Crystal record: BaLaMn2S5 (P4/mmm)

The starting structure is a calculated one from the Open Quantum Materials Database.

Method
VASP relaxed the cell in PBEsol, with PBE PAW potentials (S, Mn_pv, Ba_sv_GW, La), a 520 eV cutoff, Gaussian smearing of 0.1 eV. A copy was also relaxed with the machine-learned potential MACE-MPA-0.

Computing times, on virtual CPUs of a shared Intel Xeon server
Method | k-points | One run
PBEsol (VASP) | 7×7×4 | not given
OFR2 (VASP) | 7×7×4 | not given
r2SCAN (GPAW) | 7×7×4 | 3.3 min on 8 CPUs
HSE12s (VASP) | 4×4×2 | not given
HSE06 (VASP) | 4×4×2 | not given
MACE-MPA-0 | n/a | under 1 s on 1 CPU
PBEsol+DMFT (w2dynamics) | 8×8×4 | not given
One run is the wall time to compute the 9-atom cell from scratch, at fixed geometry with those k-points, plus any analysis of its bands, orbitals and charges, which differs between methods. DMFT's k-points and times are for primitive cells, which can have fewer atoms, and one run covers its bands and all the iterations of its loop.

The formation energy's elemental references include antiferromagnetic fcc Mn and the S8 molecule. The anisotropy is the energy with the spins across an axis, as a mean over such directions, less that with them along it. Here that axis is the crystal's main axis of symmetry. It is the spin-orbit part alone, with no dipolar or shape energy, for a perfectly ordered crystal at 0 K, from the magnetic force theorem on a finer k-mesh than the one listed (in the first method, 14×14×7). In tests on 17 metals, PBEsol gave the measured sign for 16, but came within a factor of two for only 10. A semiconductor whose gap it closes can get the wrong sign, as MnTe did. The spins were started parallel, and another order may lie lower.

Structure
The crystal is tetragonal (P4/mmm). Its primitive cell in fractional coordinates:
a, b, c = 4.678, 4.678, 8.805 Å; α, β, γ = 90°, 90°, 90°
S 0.5 0.5 0
S 0 0.5 0.2976
S 0 0.5 0.7024
S 0.5 0 0.2976
S 0.5 0 0.7024
Mn 0.5 0.5 0.262
Mn 0.5 0.5 0.738
Ba 0 0 0
La 0 0 0.5

Properties
Property | Method and value
Formation energy (eV/atom) | PBEsol gives −1.383, MACE-MPA-0 gives −1.382
Spin moment per atom (μB) | PBEsol gives 0.94
Volume per atom (Å³) | PBEsol gives 21.41, MACE-MPA-0 gives 23.10
Magnetocrystalline anisotropy (positive for an easy axis), in meV/atom | PBEsol gives 0.013

It has no band gap in PBEsol, and the states at the Fermi level are mainly Mn d. Dynamical mean-field theory (PBEsol+DMFT in w2dynamics; U = 6 eV and J = 0.76 eV on Mn d; a static U of 3 eV on S p; no 4f states) describes the paramagnet at 600 K. Such results depend on U and J, and some true Mott insulators stay metals. The paramagnet is a bad metal, in which d electrons of Mn scatter too strongly to form quasiparticles, so it has no mass enhancement. It has unscreened d moments of up to 3.9 μB.

Stability
At 0 K, PBEsol finds no imaginary vibration at the zone centre, though MACE-MPA-0 finds it unstable, with imaginary vibration at the zone centre (down to 33i cm⁻¹).